Relaxed structures: NiTi

In NiTi, a fraction x of the Ti atoms was replaced by Zr. Every composition used one cell of 16 atoms with 8 of these sites, and the atoms and the lattice relaxed.

NiTi (I4/mmm), spin-polarized, relaxed in r2SCAN (VASP):
{"group": "I4/mmm", "cell": {"a": 6.1, "c": 11.533}, "sites": [["Ni", "16m", 0.2238, 0.2238, 0.3699], ["Ti", "2a", 0, 0, 0], ["Ti", "2b", 0, 0, 0.5], ["Ti", "4c", 0, 0.5, 0], ["Ti", "4d", 0, 0.5, 0.25], ["Ti", "4e", 0, 0, 0.2291]]}

Ni4ZrTi3 (I4/mmm), spin-polarized, unstable to distortion according to a learned potential, relaxed in PBEsol (Quantum ESPRESSO):
{"group": "I4/mmm", "cell": {"a": 6.169, "c": 11.581}, "sites": [["Ni", "16m", 0.2269, 0.2269, 0.3794], ["Ti", "2a", 0, 0, 0], ["Ti", "2b", 0, 0, 0.5], ["Ti", "4c", 0, 0.5, 0], ["Ti", "4d", 0, 0.5, 0.25], ["Zr", "4e", 0, 0, 0.2289]]}

Ni8Zr5Ti3 (I4/mmm), relaxed in PBEsol (Quantum ESPRESSO):
{"group": "I4/mmm", "cell": {"a": 6.254, "c": 12.147}, "sites": [["Ni", "16m", 0.2228, 0.2228, 0.3622], ["Ti", "2a", 0, 0, 0], ["Ti", "4d", 0, 0.5, 0.25], ["Zr", "2b", 0, 0, 0.5], ["Zr", "4c", 0, 0.5, 0], ["Zr", "4e", 0, 0, 0.2182]]}

Ni8Zr7Ti (I4/mmm), spin-polarized, relaxed in PBEsol (Quantum ESPRESSO):
{"group": "I4/mmm", "cell": {"a": 6.384, "c": 12.232}, "sites": [["Ni", "16m", 0.2263, 0.2263, 0.3705], ["Ti", "2a", 0, 0, 0], ["Zr", "2b", 0, 0, 0.5], ["Zr", "4c", 0, 0.5, 0], ["Zr", "4d", 0, 0.5, 0.25], ["Zr", "4e", 0, 0, 0.225]]}

NiZr (I4/mmm), relaxed in r2SCAN (VASP):
{"group": "I4/mmm", "cell": {"a": 6.459, "c": 12.466}, "sites": [["Ni", "16m", 0.2249, 0.2249, 0.3706], ["Zr", "2a", 0, 0, 0], ["Zr", "2b", 0, 0, 0.5], ["Zr", "4c", 0, 0.5, 0], ["Zr", "4d", 0, 0.5, 0.25], ["Zr", "4e", 0, 0, 0.2317]]}

NiZr (I4/mmm), relaxed in PBEsol (Quantum ESPRESSO):
{"group": "I4/mmm", "cell": {"a": 6.404, "c": 12.361}, "sites": [["Ni", "16m", 0.2256, 0.2256, 0.3701], ["Zr", "2a", 0, 0, 0], ["Zr", "2b", 0, 0, 0.5], ["Zr", "4c", 0, 0.5, 0], ["Zr", "4d", 0, 0.5, 0.25], ["Zr", "4e", 0, 0, 0.2306]]}
